Relaxed structures: InNbO4

In InNbO4, every In atom was replaced by Sc, Y or Lu. Each began in the structure of InNbO4, and the atoms and the lattice relaxed within its symmetry.

YNbO4 (P2/c), relaxed in r2SCAN:
{"group": "P2/c", "cell": {"a": 5.106, "b": 5.43, "c": 5.313, "beta": 95.66}, "sites": [["Nb", "2f", 0.5, 0.2962, 0.25], ["O", "4g", 0.2533, 0.0792, 0.0949], ["O", "4g", 0.2639, 0.4402, 0.4803], ["Y", "2e", 0, 0.2407, 0.75]]}

YNbO4 (P2/c), held on the lattice of InNbO4, relaxed in r2SCAN:
{"group": "P2/c", "cell": {"a": 4.858, "b": 5.798, "c": 5.153, "beta": 91.02}, "sites": [["Nb", "2f", 0.5, 0.2997, 0.25], ["O", "4g", 0.2529, 0.096, 0.092], ["O", "4g", 0.2633, 0.434, 0.5018], ["Y", "2e", 0, 0.2242, 0.75]]}

YNbO4 (P2/c), held on the lattice of InNbO4, relaxed in PBEsol:
{"group": "P2/c", "cell": {"a": 4.849, "b": 5.796, "c": 5.143, "beta": 91.01}, "sites": [["Nb", "2f", 0.5, 0.3039, 0.25], ["O", "4g", 0.2515, 0.0985, 0.0946], ["O", "4g", 0.2648, 0.4326, 0.5093], ["Y", "2e", 0, 0.22, 0.75]]}
